Relaxed structures: KRbI2O6

In KRbI2O6, every K atom was replaced by Li, Na or Tl. Each began in the structure of KRbI2O6, and the atoms and the lattice relaxed within its symmetry.

KRbI2O6 (Pm), relaxed in BLYP (VASP):
{"group": "Pm", "cell": {"a": 4.658, "b": 6.453, "c": 6.932, "beta": 90.08}, "sites": [["I", "1a", 0.4647, 0, 0.5178], ["I", "1b", 0.5368, 0.5, 0.0151], ["K", "1a", 0.0178, 0, 0.0489], ["O", "1a", 0.0766, 0, 0.4589], ["O", "1b", 0.9271, 0.5, 0.9668], ["O", "2c", 0.4819, 0.2217, 0.6856], ["O", "2c", 0.5133, 0.2774, 0.1824], ["Rb", "1b", 0.9866, 0.5, 0.5236]]}

KRbI2O6 (Pm), relaxed in r2SCAN+rVV10 (our DFT code):
{"group": "Pm", "cell": {"a": 4.433, "b": 6.277, "c": 6.312, "beta": 90.78}, "sites": [["I", "1a", 0.4834, 0, 0.5113], ["I", "1b", 0.5167, 0.5, 0.0093], ["K", "1a", 0.991, 0, 0.0094], ["O", "1a", 0.0752, 0, 0.4741], ["O", "1b", 0.925, 0.5, 0.9817], ["O", "2c", 0.486, 0.278, 0.1936], ["O", "2c", 0.5161, 0.2197, 0.698], ["Rb", "1b", 0.0046, 0.5, 0.4981]]}

KRbI2O6 (Pm), relaxed in MS0 (VASP):
{"group": "Pm", "cell": {"a": 4.479, "b": 6.345, "c": 6.424, "beta": 90.71}, "sites": [["I", "1a", 0.4816, 0, 0.5127], ["I", "1b", 0.5188, 0.5, 0.0102], ["K", "1a", 0.9921, 0, 0.0167], ["O", "1a", 0.0762, 0, 0.4718], ["O", "1b", 0.9246, 0.5, 0.9796], ["O", "2c", 0.4883, 0.2785, 0.1914], ["O", "2c", 0.5133, 0.2195, 0.6958], ["Rb", "1b", 0.0036, 0.5, 0.5017]]}

KRbI2O6 (Pm), relaxed in HSE12s (our DFT code):
{"group": "Pm", "cell": {"a": 4.491, "b": 6.347, "c": 6.413, "beta": 91.14}, "sites": [["I", "1a", 0.4856, 0, 0.5127], ["I", "1b", 0.5152, 0.5, 0.0104], ["K", "1a", 0.9837, 0, 0.0237], ["O", "1a", 0.0893, 0, 0.4737], ["O", "1b", 0.9115, 0.5, 0.9838], ["O", "2c", 0.4826, 0.2833, 0.1875], ["O", "2c", 0.5217, 0.2153, 0.6914], ["Rb", "1b", 0.0061, 0.5, 0.5052]]}

RbLiI2O6 (Pm), relaxed in PBEsol (our DFT code):
{"group": "Pm", "cell": {"a": 4.616, "b": 6.016, "c": 6.721, "beta": 97.56}, "sites": [["I", "1a", 0.4564, 0, 0.5004], ["I", "1b", 0.5753, 0.5, 0.0008], ["Li", "1a", 0.8246, 0, 0.16], ["O", "1a", 0.06, 0, 0.4213], ["O", "1b", 0.9539, 0.5, 0.9558], ["O", "2c", 0.4892, 0.2354, 0.6712], ["O", "2c", 0.5918, 0.2668, 0.1792], ["Rb", "1b", 0.9679, 0.5, 0.528]]}

RbLiI2O6 (Pm), relaxed in r2SCAN (our DFT code):
{"group": "Pm", "cell": {"a": 4.738, "b": 6.054, "c": 6.911, "beta": 98.92}, "sites": [["I", "1a", 0.4481, 0, 0.4999], ["I", "1b", 0.5842, 0.5, 0.004], ["Li", "1a", 0.8195, 0, 0.1695], ["O", "1a", 0.0635, 0, 0.4198], ["O", "1b", 0.9461, 0.5, 0.9559], ["O", "2c", 0.4835, 0.2328, 0.6641], ["O", "2c", 0.6054, 0.2706, 0.1763], ["Rb", "1b", 0.9606, 0.5, 0.5374]]}

RbLiI2O6 (Pm), relaxed in r2SCAN+rVV10 (our DFT code):
{"group": "Pm", "cell": {"a": 4.618, "b": 6.016, "c": 6.736, "beta": 98.16}, "sites": [["I", "1a", 0.458, 0, 0.5007], ["I", "1b", 0.5736, 0.5, 0.0019], ["Li", "1a", 0.8227, 0, 0.1593], ["O", "1a", 0.0643, 0, 0.4192], ["O", "1b", 0.9501, 0.5, 0.9595], ["O", "2c", 0.4896, 0.2333, 0.6707], ["O", "2c", 0.5916, 0.2683, 0.1785], ["Rb", "1b", 0.969, 0.5, 0.5283]]}

RbLiI2O6 (Pm), relaxed in MS0 (VASP):
{"group": "Pm", "cell": {"a": 4.802, "b": 6.051, "c": 6.968, "beta": 99.47}, "sites": [["I", "1a", 0.4423, 0, 0.4991], ["I", "1b", 0.5898, 0.5, 0.0027], ["Li", "1a", 0.8141, 0, 0.1784], ["O", "1a", 0.0596, 0, 0.421], ["O", "1b", 0.947, 0.5, 0.9529], ["O", "2c", 0.4828, 0.235, 0.6619], ["O", "2c", 0.612, 0.2698, 0.1749], ["Rb", "1b", 0.9576, 0.5, 0.5395]]}

RbLiI2O6 (Pm), relaxed in HSE12s (our DFT code):
{"group": "Pm", "cell": {"a": 4.822, "b": 6.048, "c": 6.982, "beta": 100.02}, "sites": [["I", "1a", 0.4398, 0, 0.4989], ["I", "1b", 0.5924, 0.5, 0.0041], ["Li", "1a", 0.8113, 0, 0.18], ["O", "1a", 0.0658, 0, 0.421], ["O", "1b", 0.9397, 0.5, 0.9537], ["O", "2c", 0.4806, 0.2303, 0.6587], ["O", "2c", 0.6169, 0.274, 0.1726], ["Rb", "1b", 0.9558, 0.5, 0.547]]}

RbNaI2O6 (Pm), unstable to distortion according to a learned potential, relaxed in PBEsol (our DFT code):
{"group": "Pm", "cell": {"a": 4.437, "b": 6.151, "c": 6.437, "beta": 94.31}, "sites": [["I", "1a", 0.4815, 0, 0.5066], ["I", "1b", 0.5322, 0.5, 0.0038], ["Na", "1a", 0.8947, 0, 0.0798], ["O", "1a", 0.0701, 0, 0.4434], ["O", "1b", 0.9396, 0.5, 0.9745], ["O", "2c", 0.5161, 0.2274, 0.6898], ["O", "2c", 0.5264, 0.2701, 0.1864], ["Rb", "1b", 0.9969, 0.5, 0.5066]]}

RbNaI2O6 (Pm), unstable to distortion according to a learned potential, relaxed in r2SCAN (our DFT code):
{"group": "Pm", "cell": {"a": 4.541, "b": 6.259, "c": 6.517, "beta": 96.29}, "sites": [["I", "1a", 0.4802, 0, 0.507], ["I", "1b", 0.5379, 0.5, 0.0063], ["Na", "1a", 0.8624, 0, 0.0825], ["O", "1a", 0.0812, 0, 0.4364], ["O", "1b", 0.93, 0.5, 0.9771], ["O", "2c", 0.5194, 0.2216, 0.6868], ["O", "2c", 0.5375, 0.276, 0.1848], ["Rb", "1b", 0.9945, 0.5, 0.5146]]}

RbNaI2O6 (Pm), unstable to distortion according to a learned potential, relaxed in r2SCAN+rVV10 (our DFT code):
{"group": "Pm", "cell": {"a": 4.457, "b": 6.252, "c": 6.321, "beta": 96.68}, "sites": [["I", "1a", 0.4892, 0, 0.5056], ["I", "1b", 0.5263, 0.5, 0.004], ["Na", "1a", 0.8468, 0, 0.0602], ["O", "1a", 0.0801, 0, 0.4403], ["O", "1b", 0.9297, 0.5, 0.9863], ["O", "2c", 0.5214, 0.2758, 0.1883], ["O", "2c", 0.5384, 0.2194, 0.695], ["Rb", "1b", 0.0083, 0.5, 0.5042]]}

RbNaI2O6 (Pm), unstable to distortion according to a learned potential, relaxed in HSE12s (our DFT code):
{"group": "Pm", "cell": {"a": 4.58, "b": 6.26, "c": 6.558, "beta": 96.42}, "sites": [["I", "1a", 0.4771, 0, 0.5072], ["I", "1b", 0.544, 0.5, 0.0062], ["Na", "1a", 0.8589, 0, 0.0948], ["O", "1a", 0.0879, 0, 0.4359], ["O", "1b", 0.925, 0.5, 0.9719], ["O", "2c", 0.5137, 0.2193, 0.6821], ["O", "2c", 0.5465, 0.2797, 0.1815], ["Rb", "1b", 0.9869, 0.5, 0.5242]]}

RbTlI2O6 (Pm), relaxed in PBEsol (our DFT code):
{"group": "Pm", "cell": {"a": 4.445, "b": 6.271, "c": 6.387, "beta": 90.37}, "sites": [["I", "1a", 0.4786, 0, 0.5123], ["I", "1b", 0.5224, 0.5, 0.0099], ["O", "1a", 0.0694, 0, 0.4638], ["O", "1b", 0.9323, 0.5, 0.9777], ["O", "2c", 0.4926, 0.2776, 0.196], ["O", "2c", 0.5007, 0.2248, 0.6947], ["Rb", "1b", 0.0008, 0.5, 0.5014], ["Tl", "1a", 0.0101, 0, 0.0206]]}

RbTlI2O6 (Pm), relaxed in r2SCAN (our DFT code):
{"group": "Pm", "cell": {"a": 4.521, "b": 6.362, "c": 6.476, "beta": 90.35}, "sites": [["I", "1a", 0.48, 0, 0.5136], ["I", "1b", 0.5212, 0.5, 0.0124], ["O", "1a", 0.0826, 0, 0.4632], ["O", "1b", 0.9202, 0.5, 0.982], ["O", "2c", 0.4868, 0.2823, 0.1929], ["O", "2c", 0.5021, 0.2201, 0.6912], ["Rb", "1b", 0.0023, 0.5, 0.5039], ["Tl", "1a", 0.0158, 0, 0.024]]}

RbTlI2O6 (Pm), relaxed in BLYP (VASP):
{"group": "Pm", "cell": {"a": 4.718, "b": 6.527, "c": 7.041, "beta": 90.74}, "sites": [["I", "1a", 0.4643, 0, 0.5169], ["I", "1b", 0.5374, 0.5, 0.0183], ["O", "1a", 0.0814, 0, 0.4503], ["O", "1b", 0.9204, 0.5, 0.9679], ["O", "2c", 0.4789, 0.2213, 0.6792], ["O", "2c", 0.5164, 0.2811, 0.1844], ["Rb", "1b", 0.9819, 0.5, 0.5338], ["Tl", "1a", 0.024, 0, 0.0528]]}

RbTlI2O6 (Pm), relaxed in r2SCAN+rVV10 (our DFT code):
{"group": "Pm", "cell": {"a": 4.459, "b": 6.302, "c": 6.356, "beta": 90.46}, "sites": [["I", "1a", 0.4822, 0, 0.5118], ["I", "1b", 0.5187, 0.5, 0.0106], ["O", "1a", 0.0771, 0, 0.4673], ["O", "1b", 0.9243, 0.5, 0.9817], ["O", "2c", 0.4866, 0.2807, 0.1958], ["O", "2c", 0.5079, 0.2215, 0.6943], ["Rb", "1b", 0.0029, 0.5, 0.5004], ["Tl", "1a", 0.0058, 0, 0.0153]]}

RbTlI2O6 (Pm), relaxed in MS0 (VASP):
{"group": "Pm", "cell": {"a": 4.523, "b": 6.377, "c": 6.507, "beta": 90.34}, "sites": [["I", "1a", 0.4796, 0, 0.5135], ["I", "1b", 0.5211, 0.5, 0.0117], ["O", "1a", 0.0798, 0, 0.4629], ["O", "1b", 0.9222, 0.5, 0.9799], ["O", "2c", 0.4873, 0.2812, 0.1922], ["O", "2c", 0.5025, 0.2213, 0.6908], ["Rb", "1b", 0.0011, 0.5, 0.5062], ["Tl", "1a", 0.0165, 0, 0.027]]}

RbTlI2O6 (Pm), relaxed in HSE12s (our DFT code):
{"group": "Pm", "cell": {"a": 4.541, "b": 6.389, "c": 6.503, "beta": 90.06}, "sites": [["I", "1a", 0.4828, 0, 0.513], ["I", "1b", 0.5178, 0.5, 0.013], ["O", "1a", 0.0934, 0, 0.4644], ["O", "1b", 0.9094, 0.5, 0.9839], ["O", "2c", 0.4794, 0.286, 0.1891], ["O", "2c", 0.5059, 0.2163, 0.6865], ["Rb", "1b", 0.0063, 0.5, 0.5111], ["Tl", "1a", 0.0198, 0, 0.0307]]}

RbTlI2O6 (Pm), held on the lattice of KRbI2O6, relaxed in HSE06 (our DFT code):
{"group": "Pm", "cell": {"a": 4.521, "b": 6.368, "c": 6.507, "beta": 90.72}, "sites": [["I", "1a", 0.4797, 0, 0.5139], ["I", "1b", 0.5207, 0.5, 0.0133], ["O", "1a", 0.085, 0, 0.4642], ["O", "1b", 0.9164, 0.5, 0.9821], ["O", "2c", 0.4882, 0.2838, 0.191], ["O", "2c", 0.5048, 0.2185, 0.689], ["Rb", "1b", 0.0019, 0.5, 0.5079], ["Tl", "1a", 0.0104, 0, 0.0257]]}

RbTlI2O6 (Pm), held on the lattice of KRbI2O6, relaxed in PBEsol (our DFT code):
{"group": "Pm", "cell": {"a": 4.423, "b": 6.251, "c": 6.345, "beta": 90.46}, "sites": [["I", "1a", 0.4793, 0, 0.5117], ["I", "1b", 0.5215, 0.5, 0.0093], ["O", "1a", 0.0674, 0, 0.4652], ["O", "1b", 0.9338, 0.5, 0.9779], ["O", "2c", 0.4927, 0.2772, 0.1971], ["O", "2c", 0.5028, 0.2252, 0.6959], ["Rb", "1b", 0.0011, 0.5, 0.5], ["Tl", "1a", 0.006, 0, 0.0171]]}

RbTlI2O6 (Pm), held on the lattice of KRbI2O6, relaxed in r2SCAN (our DFT code):
{"group": "Pm", "cell": {"a": 4.487, "b": 6.335, "c": 6.418, "beta": 90.82}, "sites": [["I", "1a", 0.4809, 0, 0.5128], ["I", "1b", 0.5196, 0.5, 0.0117], ["O", "1a", 0.0794, 0, 0.4645], ["O", "1b", 0.9218, 0.5, 0.9825], ["O", "2c", 0.488, 0.2817, 0.1942], ["O", "2c", 0.5062, 0.2206, 0.6926], ["Rb", "1b", 0.0023, 0.5, 0.5024], ["Tl", "1a", 0.0076, 0, 0.0196]]}

RbTlI2O6 (Pm), held on the lattice of KRbI2O6, relaxed in r2SCAN+rVV10 (our DFT code):
{"group": "Pm", "cell": {"a": 4.432, "b": 6.277, "c": 6.312, "beta": 90.77}, "sites": [["I", "1a", 0.4829, 0, 0.5111], ["I", "1b", 0.5172, 0.5, 0.0098], ["O", "1a", 0.0748, 0, 0.4682], ["O", "1b", 0.9254, 0.5, 0.9822], ["O", "2c", 0.4868, 0.2802, 0.1968], ["O", "2c", 0.5103, 0.222, 0.6953], ["Rb", "1b", 0.0032, 0.5, 0.4992], ["Tl", "1a", 0.0022, 0, 0.0125]]}

RbTlI2O6 (Pm), held on the lattice of KRbI2O6, relaxed in MS0 (VASP):
{"group": "Pm", "cell": {"a": 4.481, "b": 6.344, "c": 6.426, "beta": 90.73}, "sites": [["I", "1a", 0.4807, 0, 0.5126], ["I", "1b", 0.5197, 0.5, 0.0107], ["O", "1a", 0.0756, 0, 0.4649], ["O", "1b", 0.925, 0.5, 0.9803], ["O", "2c", 0.4889, 0.2805, 0.1943], ["O", "2c", 0.5064, 0.2218, 0.6931], ["Rb", "1b", 0.0019, 0.5, 0.5032], ["Tl", "1a", 0.0065, 0, 0.0209]]}

RbTlI2O6 (Pm), held on the lattice of KRbI2O6, relaxed in HSE12s (our DFT code):
{"group": "Pm", "cell": {"a": 4.49, "b": 6.345, "c": 6.418, "beta": 91.07}, "sites": [["I", "1a", 0.484, 0, 0.5123], ["I", "1b", 0.5159, 0.5, 0.012], ["O", "1a", 0.0883, 0, 0.4663], ["O", "1b", 0.912, 0.5, 0.9851], ["O", "2c", 0.4827, 0.285, 0.1912], ["O", "2c", 0.5126, 0.2172, 0.6891], ["Rb", "1b", 0.0045, 0.5, 0.5075], ["Tl", "1a", 0.0048, 0, 0.0234]]}
